Orthorhombic Zr4TaNbMo2N8 from first principles

Zr4TaNbMo2N8 was derived from Zr2TaMoN4 (Pmm2; itself made from ZrN by substitution) by replacing 50% of the Ta by Nb in an ordered pattern.

Quantum ESPRESSO relaxed the cell in PBEsol, with GBRV 1.5 ultrasoft PBEsol pseudopotentials, cutoffs of 50 Ry for the orbitals and 400 Ry for the density, and Gaussian smearing of 0.1 eV. A copy was also relaxed with the machine-learned potential SevenNet-l3i5.

Computing times, on virtual CPUs of a shared server
Method | k-points | One run
PBEsol (Quantum ESPRESSO) | 6×6×6 | 3.8 min on 8 CPUs
r2SCAN (VASP) | 6×6×6 | not given
SevenNet-l3i5 | n/a | 1.8 s on 1 CPU
One run is the wall time to compute the 16-atom cell from scratch, at fixed geometry with those k-points, plus any analysis of its bands, orbitals and charges, which differs between methods.

The density of states is a broadened average over interpolated bands, and can be 20% or more from the value at the Fermi level itself. The k-mesh alone can make changes of about 3% in the density of states, so its trend here is hardly resolved.

The crystal is orthorhombic (Fmm2). Its primitive cell in fractional coordinates:
a, b, c = 6.04, 6.04, 6.266 Å; α, β, γ = 103.95°, 61.18°, 120°
N 0.6224 0.9871 0.7423
N 0.12 0.9845 0.7445
N 0.8645 0.9845 0.2555
N 0.3647 0.9871 0.2577
N 0.6333 0.5133 0.7511
N 0.1289 0.5133 0.7511
N 0.88 0.5133 0.2489
N 0.3844 0.5133 0.2489
Zr 0.8311 0.1641 0
Zr 0.3329 0.1641 0
Zr 0.9187 0.3354 0.4979
Zr 0.4166 0.3354 0.5021
Mo 0.9179 0.8358 0.5
Mo 0.4179 0.8358 0.5
Nb 0.3337 0.6674 0
Ta 0.8329 0.6658 0

Method | Formation energy (eV/atom) | Volume per atom (Å³) | Bulk modulus (GPa) | Density of states within 0.4 eV of E_F (states/eV per atom)
PBEsol | −1.424 | 10.84 | n/a | 0.33
SevenNet-l3i5 | −1.148 | 11.48 | 289 | n/a

It has no band gap in PBEsol.

At 0 K, SevenNet-l3i5 finds no imaginary vibration at the zone centre.